Crystal record: HoNiAs (P63/mmc)

The starting structure is Materials Project mp-1212066.

VASP relaxed the atoms and the lattice in PBE, with PBE PAW potentials (Ni_pv, As, Ho_3), a 520 eV cutoff, Gaussian smearing of 0.1 eV and 8×8×2 k-points along the computed cell's own vectors. The spins are collinear and spin–orbit coupling is left out, so no moment has an orbital part. An atom's moment is the part within a sphere round it, so the atoms' moments needn't add up to the cell's.

Computing times, on virtual CPUs of a shared server
Method | k-points | Work | Runs | Total CPU time
PBE (VASP) | 8×8×2 | 1 cell of 12 atoms, relaxed | 7 | 6.9 h
A total includes any relaxation, mostly from another method's geometry, and further runs for band edges, spin states, other properties or references, whose cells and meshes can differ.

The 4f electrons of Ho are frozen in the core, as in Ho³⁺, so no computed moment includes theirs. By Hund's rules the free ion has 10 μB, from spin and orbit together, and a crystal's field can lower that. The PBE formation energy is against the pure elements, each relaxed by the same method, and has no fitted corrections. In a test on known compounds, such values lay typically 0.05 eV per atom from measured enthalpies, and over 0.18 in one case of ten. It doesn't show whether the crystal is stable against other compounds.

The crystal is hexagonal (P63/mmc). Its 12-atom cell in POSCAR format:
HoNiAs
1.0
4.0532 0 0
-2.0266 3.5102 0
0 0 15.2107
Ni As Ho
4 4 4
Direct
0.6667 0.3333 0.6342
0.3333 0.6667 0.3658
0.3333 0.6667 0.1342
0.6667 0.3333 0.8658
0.6667 0.3333 0.1204
0.3333 0.6667 0.8796
0.3333 0.6667 0.6204
0.6667 0.3333 0.3796
0 0 0.75
0 0 0.25
0 0 0.5
0 0 0

Spin moments in μB, without the 4f electrons of Ho, in the same order of atoms:
PBE: 0.00 0.00 0.00 0.00 0.00 0.00 0.00 0.00 0.00 0.00 0.00 0.00

Property | Method and value
Net spin moment of the 12-atom cell, without the 4f electrons of Ho | PBE gives 0.00 μB
Formation energy | PBE gives −1.056 eV/atom
Volume | PBE gives 18.03 Å³ per atom

In PBE the state given has no atom with a moment of 0.1 μB or more, and no gap or one of under 0.1 eV. Its spins started with sizes of 1.5 μB on Ni. The crystal was first relaxed from a start with parallel spins, and two other patterns of signs were then tried at that geometry. Both ended with much the same moments as the first. An order that wasn't tried may lie lower. The relaxation kept the symmetry of the atoms and their starting spins. Any distortions of under 0.02 Å were then averaged out.